Relaxed structures: AgCu2GaS4

In AgCu2GaS4, a fraction x of the Ag atoms was replaced by Li. Every composition used one cell of 16 atoms with 2 of these sites, and the atoms and the lattice relaxed.

AgCu2GaS4 (Fmm2), relaxed in PBEsol (VASP):
{"group": "Fmm2", "cell": {"a": 7.607, "b": 7.608, "c": 10.38}, "sites": [["Ag", "4a", 0, 0, 0], ["Cu", "8b", 0.25, 0.25, 0.2499], ["Ga", "4a", 0, 0, 0.5], ["S", "8c", 0, 0.2374, 0.3654], ["S", "8d", 0.2373, 0, 0.6347]]}

LiCu2GaS4 (Fmm2), relaxed in PBEsol (VASP):
{"group": "Fmm2", "cell": {"a": 7.637, "b": 7.644, "c": 9.981}, "sites": [["Cu", "8b", 0.25, 0.25, 0.2499], ["Ga", "4a", 0, 0, 0.5], ["Li", "4a", 0, 0, 0], ["S", "8c", 0, 0.2422, 0.3675], ["S", "8d", 0.2423, 0, 0.6327]]}
